Relaxed structures: AlN

In AlN, one Al atom in 27 was replaced by Mg, Sr or In. All runs used one cell of 54 atoms, in which the atoms and the lattice relaxed.

Mg substituting for Al in AlN (Fm-3m), 1 in 27, spin-polarized, relaxed in PBEsol (VASP):
{"group": "Fm-3m", "cell": {"a": 12.162}, "sites": [["Al", "24e", 0, 0, 0.3332], ["Al", "32f", 0.1665, 0.1665, 0.3335], ["Al", "48h", 0, 0.1659, 0.1659], ["Mg", "4a", 0, 0, 0], ["N", "4b", 0, 0, 0.5], ["N", "24e", 0, 0, 0.1724], ["N", "32f", 0.1669, 0.1669, 0.1669], ["N", "48i", 0, 0.1669, 0.3331]]}

Sr substituting for Al in AlN (Fm-3m), 1 in 27, spin-polarized, relaxed in PBEsol (VASP):
{"group": "Fm-3m", "cell": {"a": 12.3}, "sites": [["Al", "24e", 0, 0, 0.3356], ["Al", "32f", 0.1666, 0.1666, 0.3334], ["Al", "48h", 0, 0.1684, 0.1684], ["N", "4b", 0, 0, 0.5], ["N", "24e", 0, 0, 0.1835], ["N", "32f", 0.167, 0.167, 0.167], ["N", "48i", 0, 0.1669, 0.3331], ["Sr", "4a", 0, 0, 0]]}

In substituting for Al in AlN (Fm-3m), 1 in 27, relaxed in PBEsol (VASP):
{"group": "Fm-3m", "cell": {"a": 12.222}, "sites": [["Al", "24e", 0, 0, 0.3342], ["Al", "32f", 0.1666, 0.1666, 0.3334], ["Al", "48h", 0, 0.1682, 0.1682], ["In", "4a", 0, 0, 0], ["N", "4b", 0, 0, 0.5], ["N", "24e", 0, 0, 0.1759], ["N", "32f", 0.1667, 0.1667, 0.1667], ["N", "48i", 0, 0.1667, 0.3333]]}
